Crystal record: Al3Se2S (P3m1)

This crystal was derived from Ga3Se2S (P3m1; itself made from GaSe by substitution) by replacing Ga by Al.

r2SCAN+D3(BJ): meta-GGA DFT (VASP), gave the structure
HSE06+D3(BJ): hybrid DFT (VASP), relaxed for itself
rev-vdW-DF2: plane-wave DFT (VASP), relaxed for itself

Computing times, on virtual CPUs of a shared Intel Xeon server
Method | k-points | One run
r2SCAN+D3(BJ) (VASP) | 8×8×1 | 3 min on 1 CPU
rev-vdW-DF2 (VASP) | 8×8×1 | 2.5 min on 1 CPU
r2SCAN+D3(BJ) (VASP, second run) | 8×8×1 | 13 min on 1 CPU
HSE06+D3(BJ) (VASP) | 4×4×1 | 87 s on 12 CPUs
One run is the wall time to compute the 12-atom cell from scratch, at fixed geometry with those k-points, plus any analysis of its bands, orbitals and charges, which differs between methods. Semilocal runs correct the energies, forces and stresses of HSE06+D3(BJ) (VASP) for a coarse k-mesh, and a single run's time leaves them out.

The formation energy's elemental references include the S8 molecule. HSE06+D3(BJ) (VASP): In tests on layered crystals, this functional made a layer's own lattice about 1% too small, and put the layers about 3% too close. The HSE06+D3(BJ) k-mesh is coarse, which can put its gap about 0.05 eV off.

The crystal is trigonal (P3m1). Its primitive cell in extended XYZ format, in Å:
12
Lattice="3.6776 0 0 -1.8388 3.1849 0 0 0 24.3227" pbc="T T T"
S 0 2.123 10.381
S 0 2.123 5.84
Al 0 0 1.379
Al 0 0 23.129
Al 1.839 1.062 9.398
Al 1.839 1.062 6.823
Al 0 2.123 17.418
Al 0 2.123 14.845
Se 0 0 18.587
Se 0 0 13.676
Se 1.839 1.062 2.548
Se 1.839 1.062 21.96

Band gap (eV): r2SCAN+D3(BJ) gives 1.56, HSE06+D3(BJ) gives 1.82, rev-vdW-DF2 gives 1.20
Formation energy (eV/atom): r2SCAN+D3(BJ) gives −0.883, HSE06+D3(BJ) gives −0.863, rev-vdW-DF2 gives −0.819
Volume per atom (Å³): r2SCAN+D3(BJ) gives 23.74, HSE06+D3(BJ) gives 22.71, rev-vdW-DF2 gives 23.94
Bulk modulus (GPa): r2SCAN+D3(BJ) gives 32, rev-vdW-DF2 gives 32
Harmonic-mean electron mass (m_e): r2SCAN+D3(BJ) gives 0.535, HSE06+D3(BJ) gives 0.458

In r2SCAN+D3(BJ) the gap is indirect; the valence edge is mainly Se p and S p.

At 0 K, rev-vdW-DF2 finds no imaginary vibration at the zone centre.